Relaxed structures: Si

The crystal structure of Si was changed from diamond to lonsdaleite, R-3 or Ia-3. The composition was held, and the atoms and the lattice relaxed within each structure's symmetry.

Si (P63/mmc), relaxed in PBE (ABINIT):
{"group": "P6_3/mmc", "cell": {"a": 3.851, "c": 6.364}, "sites": [["Si", "4f", "1/3", "2/3", 0.0629]]}
